Relaxed structures: Ba3SiO

In Ba3SiO, every Si atom was replaced by Ge or Sn. Each began in the structure of Ba3SiO, and the atoms and the lattice relaxed within its symmetry.

Ba3SiO (Pm-3m), unstable to distortion according to a learned potential, relaxed in PBEsol (VASP):
{"group": "Pm-3m", "cell": {"a": 5.29}, "sites": [["Ba", "3c", 0, 0.5, 0.5], ["O", "1b", 0.5, 0.5, 0.5], ["Si", "1a", 0, 0, 0]]}

Ba3GeO (Pm-3m), held on the lattice of Ba3SiO, relaxed in r2SCAN (VASP):
{"group": "Pm-3m", "cell": {"a": 5.361}, "sites": [["Ba", "3c", 0, 0.5, 0.5], ["Ge", "1a", 0, 0, 0], ["O", "1b", 0.5, 0.5, 0.5]]}

Ba3GeO (Pm-3m), held on the lattice of Ba3SiO, relaxed in PBEsol (VASP):
{"group": "Pm-3m", "cell": {"a": 5.29}, "sites": [["Ba", "3c", 0, 0.5, 0.5], ["Ge", "1a", 0, 0, 0], ["O", "1b", 0.5, 0.5, 0.5]]}
